Relaxed structures: ZrSe2

In a sheet of ZrSe2, every Zr atom was replaced by Sn, Hf or Ta. Each began in the structure of ZrSe2, and the atoms and the in-plane lattice relaxed within its symmetry.

A sheet of SnSe2, held on the lattice of ZrSe2, relaxed in PBEsol (VASP):
3
Lattice="3.7428 0 0 -1.8714 3.2414 0 0 0 16.1952" pbc="T T F"
Se 0 2.161 6.489
Sn 0 0 8.098
Se 1.871 1.08 9.706
